Relaxed structures: YScAl2O6

In YScAl2O6, every Al atom was replaced by Ga or La. Each began in the structure of YScAl2O6, and the atoms and the lattice relaxed within its symmetry.

YScGa2O6 (P-3m1), unstable to distortion according to a learned potential, relaxed in PBEsol (VASP):
{"group": "P-3m1", "cell": {"a": 3.397, "c": 11.635}, "sites": [["Ga", "2d", "1/3", "2/3", 0.2432], ["O", "2c", 0, 0, 0.2425], ["O", "2d", "1/3", "2/3", 0.0789], ["O", "2d", "1/3", "2/3", 0.4084], ["Sc", "1a", 0, 0, 0], ["Y", "1b", 0, 0, 0.5]]}

YScLa2O6 (P-3m1), unstable to distortion according to a learned potential, relaxed in r2SCAN (VASP):
{"group": "P-3m1", "cell": {"a": 3.787, "c": 13.05}, "sites": [["La", "2d", "1/3", "2/3", 0.2308], ["O", "2c", 0, 0, 0.201], ["O", "2d", "1/3", "2/3", 0.0578], ["O", "2d", "1/3", "2/3", 0.4235], ["Sc", "1a", 0, 0, 0], ["Y", "1b", 0, 0, 0.5]]}

YScLa2O6 (P-3m1), unstable to distortion according to a learned potential, relaxed in PBEsol (VASP):
{"group": "P-3m1", "cell": {"a": 3.768, "c": 12.872}, "sites": [["La", "2d", "1/3", "2/3", 0.2295], ["O", "2c", 0, 0, 0.1972], ["O", "2d", "1/3", "2/3", 0.0563], ["O", "2d", "1/3", "2/3", 0.4234], ["Sc", "1a", 0, 0, 0], ["Y", "1b", 0, 0, 0.5]]}

YScGa2O6 (P-3m1), held on the lattice of YScAl2O6, relaxed in r2SCAN (VASP):
{"group": "P-3m1", "cell": {"a": 3.334, "c": 11.481}, "sites": [["Ga", "2d", "1/3", "2/3", 0.2432], ["O", "2c", 0, 0, 0.2427], ["O", "2d", "1/3", "2/3", 0.0794], ["O", "2d", "1/3", "2/3", 0.4075], ["Sc", "1a", 0, 0, 0], ["Y", "1b", 0, 0, 0.5]]}

YScGa2O6 (P-3m1), held on the lattice of YScAl2O6, relaxed in PBEsol (VASP):
{"group": "P-3m1", "cell": {"a": 3.33, "c": 11.451}, "sites": [["Ga", "2d", "1/3", "2/3", 0.2429], ["O", "2c", 0, 0, 0.2424], ["O", "2d", "1/3", "2/3", 0.0787], ["O", "2d", "1/3", "2/3", 0.4079], ["Sc", "1a", 0, 0, 0], ["Y", "1b", 0, 0, 0.5]]}
